Relaxed structures: Cd5SeTe4

In Cd5SeTe4, a fraction x of the Se atoms was replaced by S. Every composition used one cell of 20 atoms with 2 of these sites, and the atoms and the lattice relaxed.

Cd5SeTe4 (Cm), relaxed in PBE:
{"group": "Cm", "cell": {"a": 8.002, "b": 4.629, "c": 19.031, "beta": 97.99}, "sites": [["Cd", "2a", 0.003, 0, 0.0089], ["Cd", "2a", 0.1016, 0.5, 0.8046], ["Cd", "2a", 0.2001, 0, 0.6001], ["Cd", "2a", 0.2986, 0.5, 0.3956], ["Cd", "2a", 0.3969, 0, 0.1909], ["Se", "2a", 0.0504, 0, 0.1514], ["Te", "2a", 0.152, 0.5, 0.9562], ["Te", "2a", 0.2506, 0, 0.7518], ["Te", "2a", 0.3491, 0.5, 0.5473], ["Te", "2a", 0.4477, 0, 0.343]]}
